Relaxed structures: Bi2Se3

Biaxial strain was applied to Bi2Se3 in the (010) plane. Positive strain is tensile. The atoms and the rest of the lattice relaxed, so that the only stress is the imposed one.

Bi2Se3 (Pnma), -0.8% biaxial strain in the (010) plane, relaxed in PBE+D3(BJ) (VASP):
{"group": "Pnma", "cell": {"a": 11.563, "b": 4.144, "c": 11.339}, "sites": [["Bi", "4c", 0.0003, 0.75, 0.6714], ["Bi", "4c", 0.1636, 0.75, 0.0376], ["Se", "4c", 0.0564, 0.25, 0.867], ["Se", "4c", 0.126, 0.75, 0.4423], ["Se", "4c", 0.2207, 0.25, 0.2014]]}

Bi2Se3 (Pnma), -1.6% biaxial strain in the (010) plane, relaxed in PBE+D3(BJ) (VASP):
{"group": "Pnma", "cell": {"a": 11.469, "b": 4.17, "c": 11.248}, "sites": [["Bi", "4c", 0.0031, 0.75, 0.6713], ["Bi", "4c", 0.1651, 0.75, 0.0369], ["Se", "4c", 0.057, 0.25, 0.8674], ["Se", "4c", 0.1255, 0.75, 0.4403], ["Se", "4c", 0.221, 0.25, 0.2017]]}

Bi2Se3 (Pnma), -2.4% biaxial strain in the (010) plane, relaxed in PBE+D3(BJ) (VASP):
{"group": "Pnma", "cell": {"a": 11.376, "b": 4.199, "c": 11.156}, "sites": [["Bi", "4c", 0.0058, 0.75, 0.6713], ["Bi", "4c", 0.1664, 0.75, 0.0362], ["Se", "4c", 0.0576, 0.25, 0.8678], ["Se", "4c", 0.1251, 0.75, 0.4383], ["Se", "4c", 0.2211, 0.25, 0.2019]]}

Bi2Se3 (Pnma), -2.4% biaxial strain in the (010) plane, other dimensions held, relaxed in PBE+D3(BJ) (VASP):
{"group": "Pnma", "cell": {"a": 11.376, "b": 4.12, "c": 11.156}, "sites": [["Bi", "4c", 0.0062, 0.75, 0.6717], ["Bi", "4c", 0.168, 0.75, 0.0363], ["Se", "4c", 0.0567, 0.25, 0.8677], ["Se", "4c", 0.1267, 0.75, 0.44], ["Se", "4c", 0.222, 0.25, 0.2041]]}
